Relaxed structures: Ca2SCl2

Sheets with different numbers of (0001) layers were taken from layered Ca2SCl2, stacked as in the bulk. Indices refer to the conventional cell of the ordered crystal (R-3m). Each sheet stands free in vacuum, and its atoms and in-plane lattice relaxed.

Ca2SCl2 (R-3m), relaxed in rev-vdW-DF2 (VASP):
{"group": "R-3m", "cell": {"a": 4.038, "c": 27.115}, "sites": [["Ca", "6c", 0, 0, 0.3938], ["Cl", "6c", 0, 0, 0.2206], ["S", "3a", 0, 0, 0]]}

A sheet of Ca2SCl2 (R-3m), 1 layer, relaxed in HSE06+D3 (VASP):
5
Lattice="4.0561 0 0 -2.0281 3.5127 0 0 0 19.111" pbc="T T F"
Cl 0 2.342 6.496
Ca 2.028 1.171 7.91
S 0 0 9.556
Ca 0 2.342 11.201
Cl 2.028 1.171 12.615

A sheet of Ca2SCl2 (R-3m), 1 layer, relaxed in rev-vdW-DF2 (VASP):
5
Lattice="4.0331 0 0 -2.0165 3.4928 0 0 0 19.111" pbc="T T F"
Cl 0 2.329 6.489
Ca 2.017 1.164 7.912
S 0 0 9.556
Ca 0 2.329 11.199
Cl 2.017 1.164 12.622

A sheet of Ca2SCl2 (R-3m), 1 layer, relaxed in r2SCAN+D3(BJ) (VASP):
5
Lattice="4.0386 0 0 -2.0193 3.4976 0 0 0 19.111" pbc="T T F"
Cl 0 2.332 6.488
Ca 2.019 1.166 7.909
S 0 0 9.556
Ca 0 2.332 11.202
Cl 2.019 1.166 12.623

A sheet of Ca2SCl2 (R-3m), 2 layers, relaxed in HSE06+D3 (VASP):
10
Lattice="4.0582 0 0 -2.0291 3.5145 0 0 0 28.1493" pbc="T T F"
Cl 0 2.343 6.409
Ca 2.029 1.172 7.821
S 0 0 9.466
Ca 0 2.343 11.109
Cl 2.029 1.172 12.514
Cl 0 0 15.635
Ca 0 2.343 17.04
S 2.029 1.172 18.683
Ca 0 0 20.328
Cl 0 2.343 21.74

A sheet of Ca2SCl2 (R-3m), 2 layers, relaxed in rev-vdW-DF2 (VASP):
10
Lattice="4.0365 0 0 -2.0182 3.4957 0 0 0 28.1493" pbc="T T F"
Cl 0 2.33 6.486
Ca 2.018 1.165 7.906
S 0 0 9.549
Ca 0 2.33 11.19
Cl 2.018 1.165 12.608
Cl 0 0 15.542
Ca 0 2.33 16.96
S 2.018 1.165 18.601
Ca 0 0 20.243
Cl 0 2.33 21.663

A sheet of Ca2SCl2 (R-3m), 2 layers, relaxed in r2SCAN+D3(BJ) (VASP):
10
Lattice="4.0393 0 0 -2.0197 3.4982 0 0 0 28.1493" pbc="T T F"
Cl 0 2.332 6.471
Ca 2.02 1.166 7.892
S 0 0 9.538
Ca 0 2.332 11.182
Cl 2.02 1.166 12.597
Cl 0 0 15.552
Ca 0 2.332 16.967
S 2.02 1.166 18.611
Ca 0 0 20.257
Cl 0 2.332 21.678

A sheet of Ca2SCl2 (R-3m), 3 layers, relaxed in HSE06+D3 (VASP):
15
Lattice="4.0625 0 0 -2.0313 3.5182 0 0 0 37.1875" pbc="T T F"
Cl 0 2.345 6.437
Ca 2.031 1.173 7.845
S 0 0 9.487
Ca 0 2.345 11.127
Cl 2.031 1.173 12.525
Cl 0 0 15.558
Ca 0 2.345 16.956
S 2.031 1.173 18.594
Ca 0 0 20.231
Cl 0 2.345 21.629
Cl 2.031 1.173 24.662
Ca 0 0 26.061
S 0 2.345 27.701
Ca 2.031 1.173 29.342
Cl 0 0 30.751

A sheet of Ca2SCl2 (R-3m), 3 layers, relaxed in rev-vdW-DF2 (VASP):
15
Lattice="4.0367 0 0 -2.0184 3.4959 0 0 0 37.1875" pbc="T T F"
Cl 0 2.331 6.479
Ca 2.018 1.165 7.9
S 0 0 9.542
Ca 0 2.331 11.183
Cl 2.018 1.165 12.601
Cl 0 0 15.536
Ca 0 2.331 16.953
S 2.018 1.165 18.594
Ca 0 0 20.234
Cl 0 2.331 21.651
Cl 2.018 1.165 24.586
Ca 0 0 26.004
S 0 2.331 27.645
Ca 2.018 1.165 29.288
Cl 0 0 30.708

A sheet of Ca2SCl2 (R-3m), 3 layers, relaxed in r2SCAN+D3(BJ) (VASP):
15
Lattice="4.0396 0 0 -2.0198 3.4984 0 0 0 37.1875" pbc="T T F"
Cl 0 2.332 6.475
Ca 2.02 1.166 7.895
S 0 0 9.541
Ca 0 2.332 11.184
Cl 2.02 1.166 12.598
Cl 0 0 15.538
Ca 0 2.332 16.951
S 2.02 1.166 18.594
Ca 0 0 20.236
Cl 0 2.332 21.649
Cl 2.02 1.166 24.59
Ca 0 0 26.003
S 0 2.332 27.647
Ca 2.02 1.166 29.292
Cl 0 0 30.713
